Relaxed structures: Sc3AlB2N6

Hydrostatic pressure was applied to Sc3AlB2N6. The atoms and the lattice relaxed at each pressure.

Sc3AlB2N6 (Cm), relaxed in PBE (VASP):
{"group": "Cm", "cell": {"a": 14.227, "b": 2.931, "c": 8.276, "beta": 118.2}, "sites": [["Al", "2a", 0.1538, 0.5, 0.7062], ["B", "2a", 0.319, 0, 0.6831], ["B", "2a", 0.4676, 0.5, 0.4151], ["N", "2a", 0.0718, 0, 0.5717], ["N", "2a", 0.1294, 0, 0.2042], ["N", "2a", 0.182, 0.5, 0.9454], ["N", "2a", 0.258, 0.5, 0.6251], ["N", "2a", 0.4245, 0, 0.327], ["N", "2a", 0.4284, 0, 0.7979], ["Sc", "2a", 0.0351, 0, 0.906], ["Sc", "2a", 0.1081, 0.5, 0.3484], ["Sc", "2a", 0.2558, 0, 0.1365]]}

Sc3AlB2N6 (Cm), at 5 GPa, relaxed in PBE (VASP):
{"group": "Cm", "cell": {"a": 13.411, "b": 2.914, "c": 7.985, "beta": 114.72}, "sites": [["Al", "2a", 0.1627, 0.5, 0.7091], ["B", "2a", 0.32, 0, 0.6601], ["B", "2a", 0.4657, 0.5, 0.4415], ["N", "2a", 0.0727, 0, 0.5917], ["N", "2a", 0.1185, 0, 0.1912], ["N", "2a", 0.1935, 0.5, 0.9505], ["N", "2a", 0.2592, 0.5, 0.5926], ["N", "2a", 0.4234, 0, 0.3537], ["N", "2a", 0.4251, 0, 0.7986], ["Sc", "2a", 0.0353, 0, 0.8965], ["Sc", "2a", 0.0979, 0.5, 0.3408], ["Sc", "2a", 0.2593, 0, 0.1402]]}
